BAl2PAs2 (I-4m2)

BAl2PAs2 was built from GaAl2PAs2 (I-4m2; itself made from AlAs by substitution) by replacing Ga by B.

Structure relaxed by PBEsol in the program VASP. Also run on that structure: the hybrid HSE06@PBE (GPAW). Relaxed separately: the machine-learned potential PET-MAD-S 1.6.

Computing times, on virtual CPUs of a shared Intel Xeon server
Method | k-points | One run
PBEsol (VASP) | 7×7×7 | not given
r2SCAN+D3(BJ) (GPAW) | 7×7×7 | 3.8 min on 4 CPUs
HSE06@PBE (GPAW) | 4×4×4 | 2.3 min on 2 CPUs
PET-MAD-S 1.6 | n/a | under 1 s on 1 CPU
One run is the wall time to compute the 6-atom cell from scratch, at fixed geometry with those k-points, plus any analysis of its bands, orbitals and charges, which differs between methods.

The formation energy's elemental references include orthorhombic P. The hardness isn't simulated, but is estimated as 0.151 times the shear modulus, by Teter's empirical rule. In tests on known covalent crystals, that was typically within 20% of the measured hardness, and at times 50% off. It leaves out the hardening of real samples by alloying, dopants and other defects.

data_BAl2PAs2
_symmetry_space_group_name_H-M 'I-4m2'
_symmetry_Int_Tables_number 119
_cell_length_a 3.717
_cell_length_b 3.717
_cell_length_c 16.388
_cell_angle_alpha 90
_cell_angle_beta 90
_cell_angle_gamma 90
loop_
_atom_site_label
_atom_site_fract_x
_atom_site_fract_y
_atom_site_fract_z
Al1 0 0 0.3366
P1 0 0.5 0.25
B1 0 0 0
As1 0.5 0 0.0692

Band gap (eV): PBEsol gives 0.64, HSE06@PBE gives 1.42
Formation energy (eV/atom): PBEsol gives −0.185, PET-MAD-S 1.6 gives −0.316
Volume per atom (Å³): PBEsol gives 18.87, PET-MAD-S 1.6 gives 19.00
Bulk modulus (GPa): PBEsol gives 92, PET-MAD-S 1.6 gives 85
Vickers hardness estimate (GPa): PBEsol gives 8.1, PET-MAD-S 1.6 gives 8.7
Harmonic-mean electron mass (m_e): PBEsol gives 0.368

In PBEsol the gap is indirect; the valence edge is mainly As p.

At 0 K, PBEsol finds no imaginary vibration at the zone centre.